Crystal record: CaPbS2 (P4/mmm)

This crystal was built from CaPbSe2 (P4/mmm) by replacing Se by S.

We optimised the atoms and lattice with plane-wave PBE in VASP, keeping the symmetry. We then ran the hybrid HSE06@PBE (GPAW) on the result. For comparison we relaxed it with the machine-learned potential PET-OMAD-S.

Computing times, on virtual CPUs of a shared server
Method | k-points | One run
PBE (VASP) | 7×7×5 | not given
GLLB-SC (GPAW) | 7×7×5 | 53 s on 2 CPUs
HSE06@PBE (GPAW) | 4×4×3 | 50 s on 2 CPUs
PET-OMAD-S | n/a | under 1 s on 1 CPU
One run is the wall time to compute the 4-atom cell from scratch, at fixed geometry with those k-points, plus any analysis of its bands, orbitals and charges, which differs between methods.

The HSE06@PBE k-mesh misses a band edge, which was reached by a step of 0.47 eV along the PBE bands. Spin-orbit coupling is left out of the properties listed below, though the crystal holds Pb. The formation energy's elemental references include the S8 molecule.

The crystal is tetragonal (P4/mmm). Its primitive cell in JSON:
{"lattice_angstrom": [[4.1575, 0.0, 0.0], [0.0, 4.1575, 0.0], [0.0, 0.0, 5.8718]], "species": ["Ca", "S", "S", "Pb"], "fractional": [[0.0, 0.0, 0.5], [0.0, 0.0, 0.0], [0.5, 0.5, 0.5], [0.5, 0.5, 0.0]]}

Ca has 6 S at 2.94 Å; Pb has 6 S at 2.94 Å.

At 0 K, PBE finds no imaginary vibration at the zone centre.

Property | Method and value
Band gap (eV) | PBE gives 0.77, HSE06@PBE gives 1.17
Formation energy (eV/atom) | PBE gives −1.332, PET-OMAD-S gives −1.371
Volume per atom (Å³) | PBE gives 25.37, PET-OMAD-S gives 24.24
Bulk modulus (GPa) | PBE gives 55, PET-OMAD-S gives 57
Harmonic-mean electron mass (m_e) | PBE gives 0.159
Harmonic-mean hole mass (m_e) | PBE gives 0.13

In PBE the gap is direct; the valence edge is mainly S p and Pb s; the conduction edge is mainly Pb p.